Relaxed structures: Ti4Co5Ag

Films of Ti4Co5Ag were cut with (110) or (101) faces. Each has the bulk's composition, and bare surfaces. Indices refer to the conventional cell of the ordered crystal (P4/mmm). On the cubic axes of the simpler crystal in which Ti and Ag aren't told apart, (110) is of the type {110} and (101) is of the type {510}. The in-plane lattice was held at the bulk's, and all atoms relaxed.

Ti4Co5Ag (P4/mmm), relaxed in r2SCAN:
{"group": "P4/mmm", "cell": {"a": 2.993, "c": 14.504}, "sites": [["Ag", "1c", 0.5, 0.5, 0], ["Co", "1b", 0, 0, 0.5], ["Co", "2g", 0, 0, 0.119], ["Co", "2g", 0, 0, 0.3057], ["Ti", "2h", 0.5, 0.5, 0.1979], ["Ti", "2h", 0.5, 0.5, 0.4001]]}

Ti4Co5Ag (P4/mmm), relaxed in PBEsol:
{"group": "P4/mmm", "cell": {"a": 2.977, "c": 14.381}, "sites": [["Ag", "1c", 0.5, 0.5, 0], ["Co", "1b", 0, 0, 0.5], ["Co", "2g", 0, 0, 0.1181], ["Co", "2g", 0, 0, 0.3049], ["Ti", "2h", 0.5, 0.5, 0.1976], ["Ti", "2h", 0.5, 0.5, 0.3999]]}

The (110) surface of Ti4Co5Ag (P4/mmm), 8.4 Å film, relaxed in r2SCAN:
40
Lattice="14.5011 0 0 0 4.2326 0 0 0 19.3237" pbc="T T F"
Ti 2.907 0 6.435
Ti 5.803 0 6.443
Ti 8.698 0 6.443
Ti 11.594 0 6.435
Ag 0 0 6.455
Co 1.719 2.116 6.727
Co 4.427 2.116 6.708
Co 7.251 2.116 6.734
Co 10.074 2.116 6.708
Co 12.782 2.116 6.727
Co 1.775 0 8.49
Co 12.726 0 8.49
Co 4.452 0 8.551
Co 7.251 0 8.571
Co 10.049 0 8.551
Ti 2.894 2.116 8.617
Ti 5.8 2.116 8.596
Ti 8.701 2.116 8.596
Ti 11.607 2.116 8.617
Ag 0 2.116 8.712
Ag 0 0 10.612
Ti 2.894 0 10.706
Ti 5.8 0 10.728
Ti 8.701 0 10.728
Ti 11.607 0 10.706
Co 1.775 2.116 10.834
Co 4.452 2.116 10.773
Co 7.251 2.116 10.753
Co 10.049 2.116 10.773
Co 12.726 2.116 10.834
Co 1.719 0 12.597
Co 4.427 0 12.616
Co 7.251 0 12.59
Co 10.074 0 12.616
Co 12.782 0 12.597
Ag 0 2.116 12.869
Ti 2.907 2.116 12.888
Ti 5.803 2.116 12.881
Ti 8.698 2.116 12.881
Ti 11.594 2.116 12.888

The (110) surface of Ti4Co5Ag (P4/mmm), 8.4 Å film, relaxed in PBEsol:
40
Lattice="14.3821 0 0 0 4.2104 0 0 0 19.3237" pbc="T T F"
Ti 2.859 0 6.445
Ti 11.523 0 6.445
Ag 0 0 6.455
Ti 5.748 0 6.479
Ti 8.634 0 6.479
Co 1.688 2.105 6.725
Co 4.376 2.105 6.718
Co 7.191 2.105 6.747
Co 10.006 2.105 6.718
Co 12.694 2.105 6.725
Co 1.743 0 8.488
Co 4.404 0 8.541
Co 9.978 0 8.541
Co 12.639 0 8.488
Co 7.191 0 8.558
Ti 2.86 2.105 8.626
Ti 5.746 2.105 8.608
Ti 8.636 2.105 8.608
Ti 11.522 2.105 8.626
Ag 0 2.105 8.719
Ag 0 0 10.604
Ti 2.86 0 10.698
Ti 5.746 0 10.715
Ti 8.636 0 10.715
Ti 11.522 0 10.698
Co 1.743 2.105 10.836
Co 4.404 2.105 10.782
Co 7.191 2.105 10.766
Co 9.978 2.105 10.782
Co 12.639 2.105 10.836
Co 1.688 0 12.599
Co 4.376 0 12.605
Co 7.191 0 12.577
Co 10.006 0 12.605
Co 12.694 0 12.599
Ti 5.748 2.105 12.845
Ti 8.634 2.105 12.845
Ag 0 2.105 12.868
Ti 2.859 2.105 12.879
Ti 11.523 2.105 12.879

The (101) surface of Ti4Co5Ag (P4/mmm), 11.7 Å film, spin-polarized, relaxed in r2SCAN (doubtful):
40
Lattice="14.8067 0 0 0 2.9929 0 0 0 24.0902" pbc="T T F"
Co 1.814 0 6.374
Ti 8.568 1.496 6.626
Co 4.246 0 7.131
Ti 11.576 1.496 7.081
Ag 14.506 1.496 7.281
Co 7.204 0 7.828
Ti 2.529 1.496 8.141
Co 9.902 0 8.228
Co 12.604 0 8.528
Ti 5.378 1.496 8.705
Co 0.864 0 9.259
Ti 8.234 1.496 9.514
Co 3.632 0 9.969
Ti 11.141 1.496 10.05
Ag 13.838 1.496 10.435
Co 6.477 0 10.612
Ti 1.807 1.496 11.061
Co 9.381 0 11.243
Ti 4.73 1.496 11.682
Co 12.095 0 11.802
Co 0.263 0 12.288
Ti 7.628 1.496 12.408
Co 2.977 0 12.847
Ti 10.551 1.496 13.029
Co 5.881 0 13.478
Ag 13.326 1.496 13.655
Ti 1.216 1.496 14.04
Co 8.726 0 14.121
Ti 4.124 1.496 14.576
Co 11.494 0 14.831
Ti 6.98 1.496 15.386
Co 14.56 0 15.563
Co 2.456 0 15.863
Ti 9.829 1.496 15.949
Co 5.154 0 16.262
Ag 12.658 1.496 16.809
Co 8.112 0 16.96
Ti 0.782 1.496 17.01
Ti 3.789 1.496 17.464
Co 10.544 0 17.716

The (101) surface of Ti4Co5Ag (P4/mmm), 11.7 Å film, spin-polarized, relaxed in PBEsol:
40
Lattice="14.687 0 0 0 2.9772 0 0 0 24.0902" pbc="T T F"
Co 1.828 0 6.695
Ti 8.496 1.489 6.726
Ti 11.536 1.489 7.18
Co 4.398 0 7.284
Ag 14.397 1.489 7.47
Co 7.217 0 7.905
Ti 2.58 1.489 8.197
Co 9.835 0 8.253
Co 12.441 0 8.605
Ti 5.382 1.489 8.751
Co 1.002 0 9.368
Ti 8.209 1.489 9.577
Co 3.678 0 10.027
Ti 11.056 1.489 10.079
Ag 13.759 1.489 10.49
Co 6.463 0 10.66
Ti 1.816 1.489 11.072
Co 9.251 0 11.26
Co 11.893 0 11.749
Ti 4.707 1.489 11.67
Co 0.365 0 12.341
Ti 7.55 1.489 12.421
Co 3.007 0 12.83
Ti 10.442 1.489 13.018
Co 5.795 0 13.43
Ag 13.186 1.489 13.6
Ti 1.202 1.489 14.011
Co 8.58 0 14.063
Ti 4.049 1.489 14.514
Co 11.256 0 14.722
Ti 6.876 1.489 15.339
Co 14.504 0 15.485
Co 2.423 0 15.837
Ti 9.678 1.489 15.893
Co 5.041 0 16.185
Ag 12.548 1.489 16.62
Co 7.86 0 16.806
Ti 0.722 1.489 16.91
Co 10.429 0 17.396
Ti 3.761 1.489 17.365
